Computed properties of Nb3W2 (I4/mmm)

Nb3W2 was derived from Ta3W2 (I4/mmm) by replacing Ta by Nb.

We optimised the atoms and lattice with plane-wave r2SCAN in our DFT code, keeping the symmetry. For comparison we relaxed it with the hybrid HSE06 (our DFT code), PBEsol (our DFT code) and the machine-learned potential PET-OMat-S.

Computing times, on virtual CPUs of a shared AMD EPYC server
Method | k-points | One run
r2SCAN (our DFT code) | 11×11×11 | 51 s on 1 CPU
r2SCAN (VASP) | 11×11×11 | not given
PBEsol (our DFT code) | 11×11×11 | 40 s on 1 CPU
revTPSS (VASP) | 11×11×11 | not given
r2SCAN-L (VASP) | 11×11×11 | not given
HSE06 (our DFT code) | 9×9×9 | 52 s on 8 CPUs
PET-OMat-S | n/a | under 1 s on 1 CPU
One run is the wall time to compute the 5-atom cell from scratch, at fixed geometry with those k-points, plus any analysis of its bands, orbitals and charges, which differs between methods.

HSE06 tends to make a metal's bands too wide and its moments too large, so a GGA is often nearer to measurement. The density of states is a broadened average over interpolated bands, and can be 20% or more from the value at the Fermi level itself.

Property | r2SCAN | HSE06 | PBEsol | PET-OMat-S
Formation energy (eV/atom) | −0.034 | −0.026 | −0.045 | −0.013
Volume per atom (Å³) | 17.04 | 16.87 | 16.66 | 17.34
Bulk modulus (GPa) | n/a | 233 | 233 | 211
Density of states at E_F (states/eV per atom) | 0.82 | 0.74 | 0.78 | n/a
Shear modulus (GPa) | n/a | n/a | 71 | 44
Debye temperature from elasticity (K) | n/a | n/a | 308 | 246
Highest phonon at Γ (cm⁻¹) | 247 | 253 | 249 | 234

It has no band gap in r2SCAN, and the states at the Fermi level are mainly Nb d and W d. It has none in HSE06 either.

At 0 K, r2SCAN finds no imaginary vibration at the zone centre.

{"space_group": "I4/mmm (No. 139)", "abc_angstrom": [3.238, 3.238, 16.251], "angles": [90, 90, 90], "sites": [["Nb", "2a", 0, 0, 0], ["Nb", "4e", 0, 0, 0.1968], ["W", "4e", 0, 0, 0.4001]]}